Ti4Si3GeS4 (I-42m)

Ti4Si3GeS4 was modelled from HfGeTe (P4/nmm) by replacing Hf by Ti, then replacing 75% of the Ge by Si in an ordered pattern, then replacing Te by S.

The geometry is from PBEsol (our DFT code, 420 eV cutoff) under symmetry constraints. Single-point runs followed with the hybrid HSE06 (VASP). Values from LDA (GPAW) follow a separate relaxation.

Computing times, on virtual CPUs of a shared AMD EPYC server
Method | k-points | One run
PBEsol (our DFT code) | 6×6×6 | 34 s on 1 CPU
LDA (GPAW) | 6×6×6 | not given
OFR2 (VASP) | 6×6×6 | not given
HSE06 (VASP) | 6×6×6 | not given
PBEsol+DMFT (w2dynamics) | 8×8×8 | not given
One run is the wall time to compute the 12-atom cell from scratch, at fixed geometry with those k-points, plus any analysis of its bands, orbitals and charges, which differs between methods. HSE06 (VASP) takes its exact exchange from every second k-point along each axis. DMFT's k-points and times are for primitive cells, which can have fewer atoms, and one run covers its bands and all the iterations of its loop.

The formation energy's elemental references include the S8 molecule. HSE06 tends to make a metal's bands too wide and its moments too large, so a GGA is often nearer to measurement. The density of states is a broadened average over interpolated bands, and can be 20% or more from the value at the Fermi level itself.

{"space_group": "I-42m (No. 121)", "abc_angstrom": [4.822, 4.822, 15.101], "angles": [90, 90, 90], "sites": [["Si", "4c", 0, 0.5, 0], ["Si", "2a", 0, 0, 0], ["Ge", "2b", 0, 0, 0.5], ["S", "8i", 0.249, 0.249, 0.3094], ["Ti", "8i", 0.2474, 0.2474, 0.1365]]}

At 0 K, PBEsol finds no imaginary vibration at the zone centre.

Property | Method and value
Formation energy (eV/atom) | PBEsol gives −1.076, LDA gives −1.143
Volume per atom (Å³) | PBEsol gives 14.63, LDA gives 14.33
Bulk modulus (GPa) | PBEsol gives 142
Density of states within 0.4 eV of E_F (states/eV per atom) | PBEsol gives 0.27, HSE06 gives 0.18, LDA gives 0.26
Shear modulus (GPa) | PBEsol gives 101
Debye temperature from elasticity (K) | PBEsol gives 636
Highest phonon at Γ (cm⁻¹) | PBEsol gives 473

It has no band gap in PBEsol, and the states at the Fermi level are mainly Ti d. It has none in HSE06 either. r2SCAN in our DFT code has no result, as it relaxes the parent to another structure. mBEEF in the program VASP has no result, as it relaxes the parent to another structure. Dynamical mean-field theory (PBEsol+DMFT in w2dynamics; U = 3.7 eV and J = 0.57 eV on Ti d; a static U of 3 eV on S p) describes the paramagnet at 600 K. Such results depend on U and J, and some true Mott insulators stay metals. The paramagnet is a Fermi liquid. It has a mass enhancement of 1.1 and no large unscreened d moment.